Relaxed structures: Pt2Al3

Films of Pt2Al3 with (10-10) faces were cut to different thicknesses. Each has the bulk's composition, and bare surfaces. The in-plane lattice was held at the bulk's, and all atoms relaxed.

The (10-10) surface of Pt2Al3 (P-3m1), 3.6 Å film, relaxed in PBEsol (Quantum ESPRESSO):
5
Lattice="4.1998 0 0 0 5.184 0 0 0 15.4264" pbc="T T F"
Pt 0 0.895 6.602
Al 0 3.383 6.558
Al 2.1 0 7.713
Pt 0 4.289 8.824
Al 0 1.801 8.868

The (10-10) surface of Pt2Al3 (P-3m1), 7.3 Å film, relaxed in PBEsol (Quantum ESPRESSO):
10
Lattice="4.1998 0 0 0 5.184 0 0 0 19.066" pbc="T T F"
Pt 0 0.939 6.628
Al 0 3.403 6.644
Al 2.1 0.201 7.591
Al 0 1.82 8.991
Pt 0 4.33 9.003
Pt 2.1 0.854 10.063
Al 2.1 3.365 10.075
Al 0 4.983 11.475
Al 2.1 1.781 12.422
Pt 2.1 4.245 12.438

The (10-10) surface of Pt2Al3 (P-3m1), 10.9 Å film, relaxed in PBEsol (Quantum ESPRESSO):
15
Lattice="4.1998 0 0 0 5.184 0 0 0 22.7056" pbc="T T F"
Pt 0 0.923 6.614
Al 0 3.385 6.615
Al 2.1 0.208 7.626
Al 0 1.826 8.978
Pt 0 4.312 8.955
Pt 2.1 0.852 10.128
Al 2.1 3.363 10.129
Al 0 0 11.353
Al 2.1 1.822 12.577
Pt 2.1 4.332 12.578
Al 0 3.358 13.727
Pt 0 0.872 13.75
Al 2.1 4.976 15.079
Al 0 1.799 16.091
Pt 0 4.261 16.092

The (10-10) surface of Pt2Al3 (P-3m1), 14.6 Å film, relaxed in PBEsol (Quantum ESPRESSO):
20
Lattice="4.1998 0 0 0 5.184 0 0 0 26.3453" pbc="T T F"
Pt 0 0.924 6.615
Al 0 3.388 6.627
Al 2.1 0.202 7.625
Al 0 1.823 8.975
Pt 0 4.314 8.965
Pt 2.1 0.847 10.123
Al 2.1 3.358 10.122
Al 0 0.012 11.368
Al 2.1 1.831 12.566
Pt 2.1 4.328 12.551
Pt 0 0.856 13.794
Al 0 3.353 13.779
Al 2.1 5.172 14.978
Al 0 1.826 16.223
Pt 0 4.337 16.223
Pt 2.1 0.87 17.38
Al 2.1 3.361 17.37
Al 0 4.982 18.72
Al 2.1 1.796 19.718
Pt 2.1 4.26 19.731
